Crystal record: In2Sb2B3N7 (Imm2)

In2Sb2B3N7 was modelled from Ga2Al2B3N7 (Imm2; itself made from GaN by substitution) by replacing Ga by In, then replacing Al by Sb.

Structure relaxed by r2SCAN in the program VASP. Relaxed separately: PBEsol (VASP) and the machine-learned potential PET-OMat-S.

Computing times, on virtual CPUs of a shared Intel Xeon server
Method | k-points | One run
r2SCAN (VASP) | 10×10×10 | 5.7 min on 8 CPUs
PBEsol (VASP) | 10×10×10 | 3.4 min on 6 CPUs
HSE06 (VASP) | 6×6×6 | 4.2 h on 16 CPUs
PET-OMat-S | n/a | under 1 s on 1 CPU
One run is the wall time to compute the 14-atom cell from scratch, at fixed geometry with those k-points, plus any analysis of its bands, orbitals and charges, which differs between methods.

An atom moved by 0.9 Å as the cell relaxed, so its bonds may not be those that it was built with. A machine-learned potential finds that this structure, once disturbed, distorts and gains at least 92 meV per atom. The density of states is a broadened average over interpolated bands, and can be 20% or more from the value at the Fermi level itself.

The crystal is orthorhombic, Imm2 (No. 44), with a = 2.958 Å, b = 2.965 Å, c = 36.492 Å. Its sites are B 2a (0, 0, 0.4061), 2a (0, 0, 0.2799), 2a (0, 0, 0.7334); N 2b (0, 1/2, 0.4283), 2b (1/2, 0, 0.3843), 2b (0, 1/2, 0.3015), 2b (1/2, 0, 0.2566), 2b (0, 1/2, 0.2119), 2b (1/2, 0, 0.1256), 2b (0, 1/2, 0.0508); Sb 2a (0, 0, 0.9734), 2a (0, 0, 0.5850); In 2a (0, 0, 0.8430), 2a (0, 0, 0.1701).

Formation energy (eV/atom): r2SCAN gives 0.156, PBEsol gives 0.115, PET-OMat-S gives 0.213
Volume per atom (Å³): r2SCAN gives 11.43, PBEsol gives 11.16, PET-OMat-S gives 11.64
Density of states within 0.4 eV of E_F (states/eV per atom): r2SCAN gives 0.14, PBEsol gives 0.15

It has no band gap in r2SCAN.

At 0 K, PET-OMat-S finds it unstable, with imaginary vibration at the zone centre (down to 34i cm⁻¹). In r2SCAN it is unstable against its elements.